Computed properties of ScRu2Sb2 (I4/mmm)

This crystal was built from ScRu2P2 (I4/mmm) by replacing P by Sb.

VASP relaxed the cell in r2SCAN, with PBE PAW potentials (Sc_sv, Ru_pv, Sb), a 450 eV cutoff, Gaussian smearing of 0.1 eV. That geometry also served for RPA@r2SCAN (VASP). A copy was also relaxed with PBEsol (VASP) and the machine-learned potential PET-MAD-S 1.6.

Computing times, on virtual CPUs of a shared Intel Xeon server
Method | k-points | One run
r2SCAN (VASP) | 11×11×11 | not given
r2SCAN (GPAW) | 11×11×11 | 6.4 min on 8 CPUs
PBEsol (VASP) | 11×11×11 | not given
r2SCAN+rVV10 (VASP) | 11×11×11 | not given
OFR2 (VASP) | 11×11×11 | not given
RPA@r2SCAN (VASP) | n/a | not given
PET-MAD-S 1.6 | n/a | under 1 s on 1 CPU
PBEsol+DMFT (w2dynamics) | 10×10×10 | not given
One run is the wall time to compute the 5-atom cell from scratch, at fixed geometry with those k-points, plus any analysis of its bands, orbitals and charges, which differs between methods. The RPA's time for a cell covers about twenty starts of its program, on the primitive cell and several k-meshes, which count as one run. DMFT's k-points and times are for primitive cells, which can have fewer atoms, and one run covers its bands and all the iterations of its loop.

A machine-learned potential finds that this structure, once disturbed, distorts and gains at least 127 meV per atom. The RPA's numerical error is about 5 meV per atom in a crystal with a clear gap and 15 in one without, or at times three times that, so it doesn't resolve smaller differences. The density of states is a broadened average over interpolated bands, and can be 20% or more from the value at the Fermi level itself.

The crystal is tetragonal (I4/mmm). Its primitive cell in POSCAR format:
ScRu2Sb2
1.0
-4.3422 0 0
0 4.3422 0
2.1711 -2.1711 -5.4009
Sb Sc Ru
2 1 2
Direct
0.628 0.628 0.256
0.372 0.372 0.744
0 0 0
0.75 0.25 0.5
0.25 0.75 0.5

At 0 K, PET-MAD-S 1.6 finds it unstable, with imaginary vibration in a supercell of 40 atoms (down to 42i cm⁻¹).

Formation energy (eV/atom): r2SCAN gives −0.258, PBEsol gives −0.186, RPA@r2SCAN gives −0.211, PET-MAD-S 1.6 gives −0.250
Volume per atom (Å³): r2SCAN gives 20.37, PBEsol gives 20.01, PET-MAD-S 1.6 gives 20.49
Bulk modulus (GPa): PET-MAD-S 1.6 gives 130
Density of states at E_F (states/eV per atom): r2SCAN gives 0.49, PBEsol gives 0.55

It has no band gap in r2SCAN, and the states at the Fermi level are mainly Ru d and Sc d. Dynamical mean-field theory (PBEsol+DMFT in w2dynamics; U = 4.7 eV and J = 0.62 eV on Ru d; a static U of 2 eV on Sb p) describes the paramagnet at 600 K. Such results depend on U and J, and some true Mott insulators stay metals. The paramagnet is a Fermi liquid. It has a mass enhancement of 1.1 and no large unscreened d moment.